Relaxed structures: TiZr2NbSi4

In TiZr2NbSi4, every Ti atom was replaced by V or Ta. Each began in the structure of TiZr2NbSi4, and the atoms and the lattice relaxed within its symmetry.

TaZr2NbSi4 (Pmmm), unstable to distortion according to a learned potential, relaxed in PBEsol (VASP):
{"group": "Pmmm", "cell": {"a": 3.707, "b": 4.671, "c": 7.598}, "sites": [["Nb", "1e", 0, 0.5, 0], ["Si", "2q", 0, 0, 0.2502], ["Si", "2t", 0.5, 0.5, 0.2507], ["Ta", "1g", 0, 0.5, 0.5], ["Zr", "1b", 0.5, 0, 0], ["Zr", "1d", 0.5, 0, 0.5]]}
